Relaxed structures: NbWS3Se

Biaxial strain was applied to NbWS3Se in the (0001) plane. Positive strain is tensile. The atoms and the rest of the lattice relaxed, so that the only stress is the imposed one.

NbWS3Se (P3m1), -1.5% biaxial strain in the (0001) plane, relaxed in rev-vdW-DF2 (VASP):
{"group": "P3m1", "cell": {"a": 3.231, "c": 12.423}, "sites": [["Nb", "1a", 0, 0, 0.2524], ["S", "1a", 0, 0, 0.6189], ["S", "1c", "2/3", "1/3", 0.1236], ["S", "1c", "2/3", "1/3", 0.3809], ["Se", "1a", 0, 0, 0.8815], ["W", "1c", "2/3", "1/3", 0.7426]]}

NbWS3Se (P3m1), +1.5% biaxial strain in the (0001) plane, relaxed in rev-vdW-DF2 (VASP):
{"group": "P3m1", "cell": {"a": 3.329, "c": 12.306}, "sites": [["Nb", "1a", 0, 0, 0.2523], ["S", "1a", 0, 0, 0.6207], ["S", "1c", "2/3", "1/3", 0.125], ["S", "1c", "2/3", "1/3", 0.3793], ["Se", "1a", 0, 0, 0.8801], ["W", "1c", "2/3", "1/3", 0.7426]]}

NbWS3Se (P3m1), +3% biaxial strain in the (0001) plane, relaxed in rev-vdW-DF2 (VASP):
{"group": "P3m1", "cell": {"a": 3.378, "c": 12.244}, "sites": [["Nb", "1a", 0, 0, 0.2524], ["S", "1a", 0, 0, 0.6214], ["S", "1c", "2/3", "1/3", 0.1258], ["S", "1c", "2/3", "1/3", 0.3787], ["Se", "1a", 0, 0, 0.8793], ["W", "1c", "2/3", "1/3", 0.7424]]}

NbWS3Se (P3m1), +3% biaxial strain in the (0001) plane, other dimensions held, relaxed in rev-vdW-DF2 (VASP):
{"group": "P3m1", "cell": {"a": 3.378, "c": 12.37}, "sites": [["Nb", "1a", 0, 0, 0.2523], ["S", "1a", 0, 0, 0.6226], ["S", "1c", "2/3", "1/3", 0.1269], ["S", "1c", "2/3", "1/3", 0.3775], ["Se", "1a", 0, 0, 0.8782], ["W", "1c", "2/3", "1/3", 0.7426]]}
